Relaxed structures: Ge2Si

Films of Ge2Si with (100) faces were cut to different thicknesses. Hydrogen caps every broken bond. Indices refer to the conventional cell of the ordered crystal (Pmn21). On the cubic axes of the simpler crystal in which Si and Ge aren't told apart, (100) is of the type {110}. The in-plane lattice was held at the bulk's, and all atoms relaxed.

Ge2Si (Pmn21), relaxed in PBE (GPAW):
{"group": "Pmn2_1", "cell": {"a": 4.005, "b": 12.026, "c": 5.648}, "sites": [["Ge", "2a", 0, 0.0826, 0.7467], ["Ge", "2a", 0, 0.4131, 0.7576], ["Ge", "2a", 0, 0.5853, 0.0009], ["Ge", "2a", 0, 0.7545, 0.746], ["Si", "2a", 0, 0.2465, 0], ["Si", "2a", 0, 0.9182, 0.9989]]}

The (100) surface of Ge2Si (Pmn21), 4.0 Å film, hydrogen-capped, relaxed in PBE (GPAW):
24
Lattice="12.0198 0 0 0 5.6535 0 0 0 17.5678" pbc="T T F"
H 7.048 0.89 6.519
H 9.056 3.343 6.537
H 4.97 3.371 6.534
H 2.952 0.85 6.598
H 11.035 0.817 6.586
H 0.998 3.36 6.55
Ge 9.051 4.242 7.818
Ge 1 4.253 7.836
Ge 4.974 4.286 7.805
Si 2.979 5.63 7.824
Ge 7.026 5.642 7.8
Si 11.03 5.614 7.824
Ge 2.969 1.415 9.749
Ge 11.02 1.426 9.732
Si 0.99 2.788 9.744
Si 9.041 2.804 9.744
Ge 7.045 1.459 9.763
Ge 4.994 2.816 9.768
H 2.964 0.516 11.031
H 7.049 0.544 11.034
H 11.022 0.533 11.018
H 0.984 3.643 10.982
H 4.972 3.717 11.049
H 9.067 3.677 10.97

The (100) surface of Ge2Si (Pmn21), 6.0 Å film, hydrogen-capped, relaxed in PBE (GPAW):
30
Lattice="12.0198 0 0 0 5.6535 0 0 0 19.5708" pbc="T T F"
H 7.066 0.887 6.512
H 4.961 3.379 6.515
H 11.038 0.824 6.602
H 2.931 0.86 6.602
H 9.074 3.332 6.554
H 0.989 3.354 6.557
Ge 0.997 4.246 7.846
Ge 9.059 4.237 7.834
Ge 4.969 4.29 7.79
Si 2.971 5.637 7.826
Ge 7.03 5.641 7.796
Si 11.033 5.621 7.841
Ge 2.97 1.394 9.785
Ge 7.042 1.445 9.785
Ge 11.022 1.406 9.785
Si 0.993 2.804 9.785
Ge 4.992 2.839 9.785
Si 9.04 2.816 9.785
Ge 0.997 4.246 11.725
Ge 9.059 4.237 11.737
Si 2.971 5.637 11.744
Si 11.033 5.621 11.729
Ge 4.969 4.29 11.78
Ge 7.03 5.641 11.775
H 11.038 0.824 12.969
H 2.931 0.86 12.968
H 9.074 3.332 13.016
H 0.989 3.354 13.014
H 7.066 0.887 13.059
H 4.961 3.379 13.056

The (100) surface of Ge2Si (Pmn21), 8.0 Å film, hydrogen-capped, relaxed in PBE (GPAW):
36
Lattice="12.0198 0 0 0 5.6535 0 0 0 21.5737" pbc="T T F"
H 7.072 0.876 6.496
H 4.95 3.389 6.503
H 11.046 0.827 6.61
H 2.919 0.866 6.614
H 0.988 3.349 6.569
H 9.087 3.329 6.558
Ge 9.064 4.237 7.836
Ge 4.966 4.294 7.785
Si 2.966 5.638 7.835
Ge 7.033 5.637 7.786
Si 11.036 5.623 7.848
Ge 0.997 4.244 7.857
Ge 2.966 1.392 9.8
Ge 7.046 1.446 9.775
Ge 11.023 1.402 9.799
Si 0.991 2.81 9.803
Ge 4.991 2.838 9.78
Si 9.043 2.82 9.792
Ge 7.028 0.012 11.794
Ge 0.997 4.229 11.775
Ge 9.054 4.219 11.773
Ge 4.974 4.273 11.799
Si 2.977 5.647 11.781
Si 11.029 5.637 11.771
Ge 2.956 1.411 13.737
Ge 11.023 1.417 13.717
Si 0.984 2.796 13.725
Si 9.054 2.811 13.739
Ge 7.054 1.467 13.789
Ge 4.987 2.811 13.788
H 2.932 0.502 15.015
H 11.032 0.522 15.004
H 0.974 3.654 14.964
H 9.101 3.692 14.96
H 7.07 0.562 15.071
H 4.948 3.703 15.078
